Relaxed structures: Hf3Ni4Si4

In Hf3Ni4Si4, every Ni atom was replaced by Pd or Ir. Each began in the structure of Hf3Ni4Si4, and the atoms and the lattice relaxed within its symmetry.

Hf3Ni4Si4 (Immm), relaxed in r2SCAN (VASP):
{"group": "Immm", "cell": {"a": 3.823, "b": 6.324, "c": 12.557}, "sites": [["Hf", "2a", 0, 0, 0], ["Hf", "4j", 0, 0.5, 0.1265], ["Ni", "8l", 0, 0.3007, 0.3238], ["Si", "4h", 0, 0.1943, 0.5], ["Si", "4i", 0, 0, 0.2141]]}

Hf3Ni4Si4 (Immm), relaxed in PBEsol (VASP):
{"group": "Immm", "cell": {"a": 3.813, "b": 6.301, "c": 12.523}, "sites": [["Hf", "2a", 0, 0, 0], ["Hf", "4j", 0, 0.5, 0.1262], ["Ni", "8l", 0, 0.3008, 0.3238], ["Si", "4h", 0, 0.1949, 0.5], ["Si", "4i", 0, 0, 0.2142]]}

Hf3Ni4Si4 (Immm), relaxed in vdW-DF2 (VASP):
{"group": "Immm", "cell": {"a": 3.913, "b": 6.5, "c": 12.895}, "sites": [["Hf", "2a", 0, 0, 0], ["Hf", "4j", 0, 0.5, 0.1263], ["Ni", "8l", 0, 0.2996, 0.3246], ["Si", "4h", 0, 0.1945, 0.5], ["Si", "4i", 0, 0, 0.2141]]}

Hf3Pd4Si4 (Immm), relaxed in PBEsol (VASP):
{"group": "Immm", "cell": {"a": 3.945, "b": 6.711, "c": 12.969}, "sites": [["Hf", "2a", 0, 0, 0], ["Hf", "4j", 0, 0.5, 0.1207], ["Pd", "8l", 0, 0.2963, 0.3261], ["Si", "4h", 0, 0.1871, 0.5], ["Si", "4i", 0, 0, 0.2143]]}

Hf3Pd4Si4 (Immm), relaxed in vdW-DF2 (VASP):
{"group": "Immm", "cell": {"a": 4.059, "b": 6.954, "c": 13.402}, "sites": [["Hf", "2a", 0, 0, 0], ["Hf", "4j", 0, 0.5, 0.12], ["Pd", "8l", 0, 0.2944, 0.3274], ["Si", "4h", 0, 0.1861, 0.5], ["Si", "4i", 0, 0, 0.2138]]}

Hf3Ir4Si4 (Immm), relaxed in PBEsol (VASP):
{"group": "Immm", "cell": {"a": 3.865, "b": 6.824, "c": 12.831}, "sites": [["Hf", "2a", 0, 0, 0], ["Hf", "4j", 0, 0.5, 0.1211], ["Ir", "8l", 0, 0.297, 0.3281], ["Si", "4h", 0, 0.1867, 0.5], ["Si", "4i", 0, 0, 0.2195]]}

Hf3Ir4Si4 (Immm), relaxed in vdW-DF2 (VASP):
{"group": "Immm", "cell": {"a": 3.97, "b": 7.042, "c": 13.212}, "sites": [["Hf", "2a", 0, 0, 0], ["Hf", "4j", 0, 0.5, 0.1203], ["Ir", "8l", 0, 0.2957, 0.33], ["Si", "4h", 0, 0.1869, 0.5], ["Si", "4i", 0, 0, 0.2206]]}

Hf3Pd4Si4 (Immm), held on the lattice of Hf3Ni4Si4, relaxed in r2SCAN (VASP):
{"group": "Immm", "cell": {"a": 3.823, "b": 6.324, "c": 12.557}, "sites": [["Hf", "2a", 0, 0, 0], ["Hf", "4j", 0, 0.5, 0.1196], ["Pd", "8l", 0, 0.295, 0.3267], ["Si", "4h", 0, 0.1875, 0.5], ["Si", "4i", 0, 0, 0.212]]}

Hf3Pd4Si4 (Immm), held on the lattice of Hf3Ni4Si4, relaxed in PBEsol (VASP):
{"group": "Immm", "cell": {"a": 3.813, "b": 6.301, "c": 12.523}, "sites": [["Hf", "2a", 0, 0, 0], ["Hf", "4j", 0, 0.5, 0.1193], ["Pd", "8l", 0, 0.2952, 0.3264], ["Si", "4h", 0, 0.1884, 0.5], ["Si", "4i", 0, 0, 0.212]]}

Hf3Pd4Si4 (Immm), held on the lattice of Hf3Ni4Si4, relaxed in vdW-DF2 (VASP):
{"group": "Immm", "cell": {"a": 3.913, "b": 6.5, "c": 12.895}, "sites": [["Hf", "2a", 0, 0, 0], ["Hf", "4j", 0, 0.5, 0.1189], ["Pd", "8l", 0, 0.2943, 0.3274], ["Si", "4h", 0, 0.1872, 0.5], ["Si", "4i", 0, 0, 0.212]]}
